Computed properties of LaCuGa2 (R-3m)

LaCuGa2 was built from LaAuGa2 (R-3m) by replacing Au by Cu.

How was it computed?
The geometry is from r2SCAN (our DFT code, 500 eV cutoff) under symmetry constraints. Values from the hybrid HSE06 (our DFT code) follow a separate relaxation.

Computing times, on virtual CPUs of a shared AMD EPYC server
Method | k-points | One run
r2SCAN (our DFT code) | 10×10×10 | 41 s on 1 CPU
LAK (VASP) | 10×10×10 | not given
HSE06 (our DFT code) | 8×8×8 | 60 s on 4 CPUs
HSE03 (our DFT code) | 8×8×8 | 40 s on 4 CPUs
One run is the wall time to compute the 4-atom cell from scratch, at fixed geometry with those k-points, plus any analysis of its bands, orbitals and charges, which differs between methods.

The plasma energy is the unscreened one, from the bands' slopes on the Fermi surface, which was sampled on a fine grid of its own, and not on the k-mesh. It is not the plasmon's energy, which is shifted by transitions between bands. Among metals that have been measured, Drude fits to optical data mostly come within 10% of such values for simple and noble metals. They are up to about 40% lower for transition metals and their compounds, and lower still for strongly correlated ones. The mean over directions is a root mean square. The resistivity is only the part that phonons cause in a perfect, ordered crystal, by the Boltzmann equation with harmonic phonons and no thermal expansion. In tests, half of 74 compounds measured 1.1 to 2 times r2SCAN's value, or 1.2 to 2.1 times PBEsol's, in part from their defects. A quarter measured more, carbides often several times as much, and a few about a third less than was computed. The mean over directions is the inverse of the mean conductivity, and is near a polycrystal's value. HSE06 tends to make a metal's bands too wide and its moments too large, so a GGA is often nearer to measurement.

Where are the atoms?
data_LaCuGa2
_symmetry_space_group_name_H-M 'R-3m'
_symmetry_Int_Tables_number 166
_cell_length_a 4.182
_cell_length_b 4.182
_cell_length_c 16.485
_cell_angle_alpha 90
_cell_angle_beta 90
_cell_angle_gamma 120
loop_
_atom_site_label
_atom_site_fract_x
_atom_site_fract_y
_atom_site_fract_z
Ga1 0 0 0.2087
La1 0 0 0
Cu1 0 0 0.5

What does the calculation predict?
Property | Method and value
Formation energy (eV/atom) | r2SCAN gives −0.550, HSE06 gives −0.559
Volume per atom (Å³) | r2SCAN gives 20.80, HSE06 gives 21.16
Resistivity from phonons at 300 K (mean over directions), in μΩ cm | r2SCAN gives 23.8
Drude plasma energy (mean over directions), in eV | r2SCAN gives 4.53

It has no band gap in r2SCAN. It has none in HSE06 or HSE03 either.

What is known of its stability?
At 0 K, r2SCAN finds no imaginary vibration in a supercell of 256 atoms.